Relaxed structures: KNaCaSn

In KNaCaSn, every Ca atom was replaced by Sr, Cd or Ba. Each began in the structure of KNaCaSn, and the atoms and the lattice relaxed within its symmetry.

KNaCaSn (F-43m), relaxed in B1WC (VASP):
{"group": "F-43m", "cell": {"a": 7.84}, "sites": [["Ca", "4d", 0.25, 0.25, 0.75], ["K", "4a", 0, 0, 0], ["Na", "4c", 0.25, 0.25, 0.25], ["Sn", "4b", 0, 0, 0.5]]}

KNaCaSn (F-43m), relaxed in BLYP+D3(BJ) (SIESTA):
{"group": "F-43m", "cell": {"a": 7.64}, "sites": [["Ca", "4d", 0.25, 0.25, 0.75], ["K", "4a", 0, 0, 0], ["Na", "4c", 0.25, 0.25, 0.25], ["Sn", "4b", 0, 0, 0.5]]}

KNaCdSn (F-43m), relaxed in PBEsol (Quantum ESPRESSO):
{"group": "F-43m", "cell": {"a": 7.47}, "sites": [["Cd", "4d", 0.25, 0.25, 0.75], ["K", "4a", 0, 0, 0], ["Na", "4c", 0.25, 0.25, 0.25], ["Sn", "4b", 0, 0, 0.5]]}

KNaBaSn (F-43m), relaxed in B1WC (VASP):
{"group": "F-43m", "cell": {"a": 8.207}, "sites": [["Ba", "4d", 0.25, 0.25, 0.75], ["K", "4a", 0, 0, 0], ["Na", "4c", 0.25, 0.25, 0.25], ["Sn", "4b", 0, 0, 0.5]]}

KNaBaSn (F-43m), relaxed in BLYP+D3(BJ) (SIESTA):
{"group": "F-43m", "cell": {"a": 8.104}, "sites": [["Ba", "4d", 0.25, 0.25, 0.75], ["K", "4a", 0, 0, 0], ["Na", "4c", 0.25, 0.25, 0.25], ["Sn", "4b", 0, 0, 0.5]]}
